Relaxed structures: MnPt3O8

In MnPt3O8, every Pt atom was replaced by Ti, Rh, Sn or Pb. Each began in the structure of MnPt3O8, and the atoms and the lattice relaxed within its symmetry.

MnPt3O8 (R-3m), spin-polarized, relaxed in rev-vdW-DF2 (VASP):
{"group": "R-3m", "cell": {"a": 6.169, "c": 12.932}, "sites": [["Mn", "3a", 0, 0, 0], ["O", "6c", 0, 0, 0.2582], ["O", "18h", 0.0138, 0.5069, 0.7388], ["Pt", "9e", 0, 0.5, 0]]}

MnPt3O8 (R-3m), spin-polarized, relaxed in BEEF-vdW (VASP):
{"group": "R-3m", "cell": {"a": 6.21, "c": 13.928}, "sites": [["Mn", "3a", 0, 0, 0], ["O", "6c", 0, 0, 0.2628], ["O", "18h", 0.0134, 0.5067, 0.7346], ["Pt", "9e", 0, 0.5, 0]]}

MnPt3O8 (R-3m), spin-polarized, relaxed in r2SCAN+rVV10 (VASP):
{"group": "R-3m", "cell": {"a": 6.129, "c": 12.743}, "sites": [["Mn", "3a", 0, 0, 0], ["O", "6c", 0, 0, 0.2574], ["O", "18h", 0.0136, 0.5068, 0.74], ["Pt", "9e", 0, 0.5, 0]]}

MnPb3O8 (R-3m), spin-polarized, relaxed in BEEF-vdW (VASP) (doubtful: it relaxed to a cell whose proportions differ from the given one's by over 8%):
{"group": "R-3m", "cell": {"a": 6.652, "c": 13.933}, "sites": [["Mn", "3a", 0, 0, 0], ["O", "6c", 0, 0, 0.257], ["O", "18h", 0.0362, 0.5181, 0.739], ["Pb", "9e", 0, 0.5, 0]]}

MnPb3O8 (R-3m), spin-polarized, relaxed in r2SCAN+rVV10 (VASP):
{"group": "R-3m", "cell": {"a": 6.616, "c": 12.032}, "sites": [["Mn", "3a", 0, 0, 0], ["O", "6c", 0, 0, 0.2546], ["O", "18h", 0.0349, 0.5174, 0.7475], ["Pb", "9e", 0, 0.5, 0]]}

MnSn3O8 (R-3m), held on the lattice of MnPt3O8, spin-polarized, relaxed in rev-vdW-DF2 (VASP):
{"group": "R-3m", "cell": {"a": 6.169, "c": 12.924}, "sites": [["Mn", "3a", 0, 0, 0], ["O", "6c", 0, 0, 0.2542], ["O", "18h", 0.022, 0.511, 0.744], ["Sn", "9e", 0, 0.5, 0]]}
